Relaxed structures: WMo3Te8

One point defect at a time was put into WMo3Te8: Mo vacancy (site 1 of 3); H interstitial. The perfect cell has 24 atoms. Its lattice was held, and the atoms relaxed.

A neutral Mo vacancy (site 1 of 3) in WMo3Te8 (Pmm2), 24-atom cell, relaxed in rev-vdW-DF2 (VASP):
{"group": "Amm2", "cell": {"a": 14.077, "b": 7.071, "c": 12.249}, "sites": [["Mo", "2a", 0, 0, 0.8265], ["Mo", "2b", 0.5, 0, 0.1662], ["Mo", "2b", 0.5, 0, 0.666], ["Mo", "4d", 0, 0.2397, 0.587], ["Te", "4c", 0.1249, 0, 0.1708], ["Te", "4c", 0.1336, 0, 0.6668], ["Te", "4c", 0.3708, 0, 0.3328], ["Te", "4c", 0.3709, 0, 0.8329], ["Te", "8f", 0.125, 0.2447, 0.4151], ["Te", "8f", 0.3706, 0.2498, 0.0833], ["W", "4e", 0.5, 0.2498, 0.4168]]}

A neutral H interstitial in WMo3Te8 (Pmm2), 24-atom cell, relaxed in rev-vdW-DF2 (VASP):
{"group": "Amm2", "cell": {"a": 14.077, "b": 7.071, "c": 12.249}, "sites": [["H", "2b", 0.5, 0, 0.5007], ["Mo", "2a", 0, 0, 0.3403], ["Mo", "2a", 0, 0, 0.8394], ["Mo", "2b", 0.5, 0, 0.1858], ["Mo", "2b", 0.5, 0, 0.6734], ["Mo", "4d", 0, 0.2488, 0.5907], ["Te", "4c", 0.1285, 0, 0.1734], ["Te", "4c", 0.1298, 0, 0.6736], ["Te", "4c", 0.3594, 0, 0.3383], ["Te", "4c", 0.3731, 0, 0.8416], ["Te", "8f", 0.1287, 0.2497, 0.9237], ["Te", "8f", 0.3715, 0.2451, 0.0905], ["W", "4e", 0.5, 0.2314, 0.4177]]}
